Relaxed structures: GeSi2N4

A uniaxial stress strained GeSi2N4 along [1-100]. Positive strain is tensile. Indices refer to the conventional cell of the ordered crystal (R3m). On the cubic axes of the simpler crystal in which Si and Ge aren't told apart, [1-100] is of the type <211>. The atoms and the rest of the lattice relaxed, so that the only stress is the imposed one.

GeSi2N4 (R3m), -2.4% uniaxial strain along [1-100], relaxed in PBE (GPAW):
{"group": "Cm", "cell": {"a": 9.524, "b": 5.671, "c": 5.647, "beta": 124.83}, "sites": [["Ge", "2a", 0.375, 0, 0.125], ["Ge", "2a", 0.498, 0.5, 0.9982], ["N", "2a", 0.1199, 0.5, 0.8561], ["N", "2a", 0.1257, 0.5, 0.3955], ["N", "2a", 0.128, 0, 0.8493], ["N", "2a", 0.1348, 0, 0.4073], ["N", "4b", 0.3623, 0.2296, 0.8536], ["N", "4b", 0.3834, 0.2385, 0.391], ["Si", "2a", 0.252, 0.5, 0.254], ["Si", "2a", 0.3753, 0, 0.6258], ["Si", "4b", 0.1249, 0.2493, 0.6249]]}

GeSi2N4 (R3m), -1.2% uniaxial strain along [1-100], relaxed in PBE (GPAW):
{"group": "Cm", "cell": {"a": 9.641, "b": 5.651, "c": 5.65, "beta": 124.97}, "sites": [["Ge", "2a", 0.3751, 0, 0.1251], ["Ge", "2a", 0.4985, 0.5, 0.9973], ["N", "2a", 0.1192, 0.5, 0.856], ["N", "2a", 0.1248, 0.5, 0.394], ["N", "2a", 0.1292, 0, 0.8509], ["N", "2a", 0.1353, 0, 0.4073], ["N", "4b", 0.3616, 0.2302, 0.8528], ["N", "4b", 0.384, 0.239, 0.392], ["Si", "2a", 0.2518, 0.5, 0.2543], ["Si", "2a", 0.3751, 0, 0.6255], ["Si", "4b", 0.125, 0.2494, 0.625]]}

GeSi2N4 (R3m), +1.2% uniaxial strain along [1-100], relaxed in PBE (GPAW):
{"group": "Cm", "cell": {"a": 9.824, "b": 5.617, "c": 5.657, "beta": 124.84}, "sites": [["Ge", "2a", 0.3751, 0, 0.6248], ["Ge", "2a", 0.4991, 0.5, 0.0027], ["N", "2a", 0.1183, 0.5, 0.3806], ["N", "2a", 0.1232, 0.5, 0.8544], ["N", "2a", 0.1312, 0, 0.409], ["N", "2a", 0.136, 0, 0.865], ["N", "4b", 0.3605, 0.2313, 0.8694], ["N", "4b", 0.3848, 0.2398, 0.3759], ["Si", "2a", 0.2514, 0.5, 0.2478], ["Si", "2a", 0.3744, 0, 0.1241], ["Si", "4b", 0.1254, 0.2497, 0.6255]]}

GeSi2N4 (R3m), +2.4% uniaxial strain along [1-100], relaxed in PBE (GPAW):
{"group": "Cm", "cell": {"a": 9.845, "b": 5.602, "c": 5.661, "beta": 124.18}, "sites": [["Ge", "2a", 0.3751, 0, 0.6246], ["Ge", "2a", 0.4994, 0.5, 0.0041], ["N", "2a", 0.1181, 0.5, 0.38], ["N", "2a", 0.1224, 0.5, 0.8537], ["N", "2a", 0.1321, 0, 0.4098], ["N", "2a", 0.1362, 0, 0.8655], ["N", "4b", 0.3602, 0.2317, 0.8692], ["N", "4b", 0.3849, 0.2402, 0.3756], ["Si", "2a", 0.2512, 0.5, 0.2472], ["Si", "2a", 0.3741, 0, 0.1238], ["Si", "4b", 0.1256, 0.2499, 0.6257]]}

GeSi2N4 (R3m), +2.4% uniaxial strain along [1-100], other dimensions held, relaxed in PBE (GPAW):
{"group": "Cm", "cell": {"a": 9.828, "b": 5.634, "c": 5.698, "beta": 124.42}, "sites": [["Ge", "2a", 0.0006, 0, 0.9958], ["Ge", "2a", 0.1248, 0.5, 0.3752], ["N", "2a", 0.3642, 0.5, 0.1353], ["N", "2a", 0.3684, 0.5, 0.5899], ["N", "2a", 0.3772, 0, 0.1465], ["N", "2a", 0.3817, 0, 0.6194], ["N", "4b", 0.1154, 0.2605, 0.6247], ["N", "4b", 0.1394, 0.269, 0.1304], ["Si", "2a", 0.1258, 0.5, 0.8762], ["Si", "2a", 0.2487, 0, 0.7527], ["Si", "4b", 0.3745, 0.2502, 0.3744]]}
